Relaxed structures: Sc6FeTe2

The amount of Mn in Sc6FeTe2 was varied, by putting it in place of one Fe atom in cells of 54 and 36 atoms. In each cell the atoms and the lattice relaxed.

Sc6FeTe2 (P-62m), relaxed in PBEsol:
{"group": "P-62m", "cell": {"a": 7.613, "c": 3.737}, "sites": [["Fe", "1a", 0, 0, 0], ["Sc", "3f", 0, 0.6144, 0], ["Sc", "3g", 0, 0.2334, 0.5], ["Te", "2d", "1/3", "2/3", 0.5]]}

Mn substituting for Fe in Sc6FeTe2 (P-62m), 16.7% Mn, spin-polarized, relaxed in PBEsol:
{"group": "R3m", "cell": {"a": 13.187, "c": 22.452}, "sites": [["Fe", "3a", 0, 0, 0.1674], ["Fe", "3a", 0, 0, 0.3335], ["Fe", "3a", 0, 0, 0.4999], ["Fe", "3a", 0, 0, 0.6665], ["Fe", "3a", 0, 0, 0.8325], ["Mn", "3a", 0, 0, 0.9998], ["Sc", "9b", 0.0777, 0.1554, 0.5834], ["Sc", "9b", 0.0777, 0.1555, 0.0843], ["Sc", "9b", 0.0778, 0.1556, 0.4163], ["Sc", "9b", 0.0778, 0.1556, 0.9156], ["Sc", "9b", 0.0778, 0.1557, 0.2506], ["Sc", "9b", 0.0779, 0.1557, 0.7499], ["Sc", "9b", 0.204, 0.4079, 0], ["Sc", "9b", 0.2045, 0.409, 0.4994], ["Sc", "9b", 0.2048, 0.4096, 0.3334], ["Sc", "9b", 0.2049, 0.4098, 0.8339], ["Sc", "9b", 0.2051, 0.4101, 0.1666], ["Sc", "9b", 0.2056, 0.4112, 0.6666], ["Te", "18c", 0.0002, 0.3331, 0.5833], ["Te", "18c", 0.0002, 0.3335, 0.7501]]}

Mn substituting for Fe in Sc6FeTe2 (P-62m), 25% Mn, relaxed in PBEsol:
{"group": "P-62m", "cell": {"a": 7.608, "c": 15.003}, "sites": [["Fe", "1b", 0, 0, 0.5], ["Fe", "2e", 0, 0, 0.251], ["Mn", "1a", 0, 0, 0], ["Sc", "3f", 0, 0.6156, 0], ["Sc", "3g", 0, 0.6138, 0.5], ["Sc", "6i", 0, 0.2328, 0.1262], ["Sc", "6i", 0, 0.2334, 0.3758], ["Sc", "6i", 0, 0.6149, 0.251], ["Te", "4h", "1/3", "2/3", 0.1255], ["Te", "4h", "1/3", "2/3", 0.3753]]}
